Relaxed structures: Cd2Zn2S3Se

In Cd2Zn2S3Se, one S atom in 12 (site 2 of 2) was replaced by P or I. All runs used one cell of 32 atoms, in which the atoms and the lattice relaxed.

Cd2Zn2S3Se (Amm2), relaxed in r2SCAN+D3(BJ)-ATM:
{"group": "Amm2", "cell": {"a": 3.973, "b": 8.004, "c": 11.495}, "sites": [["Cd", "2a", 0, 0, 0.0073], ["Cd", "2a", 0, 0, 0.4996], ["S", "2b", 0.5, 0, 0.3618], ["S", "4d", 0, 0.2483, 0.6375], ["Se", "2b", 0.5, 0, 0.8619], ["Zn", "4e", 0.5, 0.2427, 0.2472]]}

P substituting for S (site 2 of 2) in Cd2Zn2S3Se (Amm2), 1 in 12, relaxed in r2SCAN:
{"group": "Imm2", "cell": {"a": 7.956, "b": 15.93, "c": 11.674}, "sites": [["Cd", "4d", 0, 0.124, 0.0083], ["Cd", "4d", 0, 0.1258, 0.4964], ["Cd", "4d", 0, 0.3742, 0.0066], ["Cd", "4d", 0, 0.3792, 0.4997], ["P", "2b", 0, 0.5, 0.3636], ["S", "2a", 0, 0, 0.362], ["S", "4d", 0, 0.2511, 0.3627], ["S", "8e", 0.2464, 0.1253, 0.6361], ["S", "8e", 0.2488, 0.3742, 0.6396], ["Se", "2a", 0, 0, 0.8611], ["Se", "2b", 0, 0.5, 0.8632], ["Se", "4d", 0, 0.2488, 0.8629], ["Zn", "4c", 0.2363, 0.5, 0.2443], ["Zn", "4c", 0.2428, 0, 0.2469], ["Zn", "8e", 0.2417, 0.2508, 0.2479]]}

P substituting for S (site 2 of 2) in Cd2Zn2S3Se (Amm2), 1 in 12, relaxed in PBEsol:
{"group": "Imm2", "cell": {"a": 7.9, "b": 15.815, "c": 11.572}, "sites": [["Cd", "4d", 0, 0.1208, 0.5002], ["Cd", "4d", 0, 0.1258, 0.9931], ["Cd", "4d", 0, 0.3741, 0.5037], ["Cd", "4d", 0, 0.3761, 0.9915], ["P", "2a", 0, 0, 0.636], ["S", "2b", 0, 0.5, 0.6376], ["S", "4d", 0, 0.2487, 0.6367], ["S", "8e", 0.2461, 0.3747, 0.3642], ["S", "8e", 0.2486, 0.1258, 0.3607], ["Se", "2a", 0, 0, 0.1367], ["Se", "2b", 0, 0.5, 0.1389], ["Se", "4d", 0, 0.2512, 0.137], ["Zn", "4c", 0.2363, 0, 0.7558], ["Zn", "4c", 0.2424, 0.5, 0.7533], ["Zn", "8e", 0.2412, 0.2492, 0.7522]]}

P substituting for S (site 2 of 2) in Cd2Zn2S3Se (Amm2), 1 in 12, relaxed in r2SCAN+D3(BJ)-ATM:
{"group": "Imm2", "cell": {"a": 7.92, "b": 15.86, "c": 11.639}, "sites": [["Cd", "4d", 0, 0.1239, 0.0084], ["Cd", "4d", 0, 0.1258, 0.4963], ["Cd", "4d", 0, 0.3742, 0.0067], ["Cd", "4d", 0, 0.3791, 0.4997], ["P", "2b", 0, 0.5, 0.3635], ["S", "2a", 0, 0, 0.3619], ["S", "4d", 0, 0.2512, 0.3627], ["S", "8e", 0.2462, 0.1253, 0.6361], ["S", "8e", 0.2486, 0.3742, 0.6397], ["Se", "2a", 0, 0, 0.8609], ["Se", "2b", 0, 0.5, 0.8633], ["Se", "4d", 0, 0.2488, 0.863], ["Zn", "4c", 0.2364, 0.5, 0.2442], ["Zn", "4c", 0.2429, 0, 0.2468], ["Zn", "8e", 0.2417, 0.2508, 0.2479]]}

I substituting for S (site 2 of 2) in Cd2Zn2S3Se (Amm2), 1 in 12, relaxed in r2SCAN:
{"group": "Imm2", "cell": {"a": 8.156, "b": 16.132, "c": 11.694}, "sites": [["Cd", "4d", 0, 0.1245, 0.9957], ["Cd", "4d", 0, 0.145, 0.4745], ["Cd", "4d", 0, 0.3727, 0.993], ["Cd", "4d", 0, 0.3746, 0.5066], ["I", "2a", 0, 0, 0.6326], ["S", "2b", 0, 0.5, 0.639], ["S", "4d", 0, 0.2478, 0.6385], ["S", "8e", 0.2439, 0.3739, 0.8575], ["S", "8e", 0.2467, 0.3732, 0.3679], ["Se", "2a", 0, 0, 0.1398], ["Se", "2b", 0, 0.5, 0.1363], ["Se", "4d", 0, 0.2503, 0.1392], ["Zn", "4c", 0.2214, 0.5, 0.2752], ["Zn", "4c", 0.2419, 0.5, 0.751], ["Zn", "8e", 0.2419, 0.2482, 0.7507]]}

I substituting for S (site 2 of 2) in Cd2Zn2S3Se (Amm2), 1 in 12, relaxed in PBEsol:
{"group": "Imm2", "cell": {"a": 8.096, "b": 16.016, "c": 11.586}, "sites": [["Cd", "4d", 0, 0.1256, 0.4937], ["Cd", "4d", 0, 0.1276, 0.007], ["Cd", "4d", 0, 0.356, 0.5247], ["Cd", "4d", 0, 0.3756, 0.0045], ["I", "2b", 0, 0.5, 0.3667], ["S", "2a", 0, 0, 0.3617], ["S", "4d", 0, 0.2522, 0.362], ["S", "8e", 0.2439, 0.1261, 0.1422], ["S", "8e", 0.2467, 0.1269, 0.6317], ["Se", "2a", 0, 0, 0.8646], ["Se", "2b", 0, 0.5, 0.8602], ["Se", "4d", 0, 0.2499, 0.8608], ["Zn", "4c", 0.2224, 0, 0.7254], ["Zn", "4c", 0.2415, 0, 0.249], ["Zn", "8e", 0.2416, 0.2518, 0.2492]]}

I substituting for S (site 2 of 2) in Cd2Zn2S3Se (Amm2), 1 in 12, relaxed in r2SCAN+D3(BJ)-ATM:
{"group": "Imm2", "cell": {"a": 8.121, "b": 16.062, "c": 11.652}, "sites": [["Cd", "4d", 0, 0.1255, 0.4934], ["Cd", "4d", 0, 0.1273, 0.0069], ["Cd", "4d", 0, 0.355, 0.5254], ["Cd", "4d", 0, 0.3755, 0.0043], ["I", "2b", 0, 0.5, 0.3675], ["S", "2a", 0, 0, 0.3612], ["S", "4d", 0, 0.2522, 0.3613], ["S", "8e", 0.2438, 0.126, 0.1425], ["S", "8e", 0.2467, 0.1269, 0.6321], ["Se", "2a", 0, 0, 0.8637], ["Se", "2b", 0, 0.5, 0.8602], ["Se", "4d", 0, 0.2497, 0.8606], ["Zn", "4c", 0.2218, 0, 0.7249], ["Zn", "4c", 0.2418, 0, 0.2491], ["Zn", "8e", 0.2418, 0.2517, 0.2492]]}
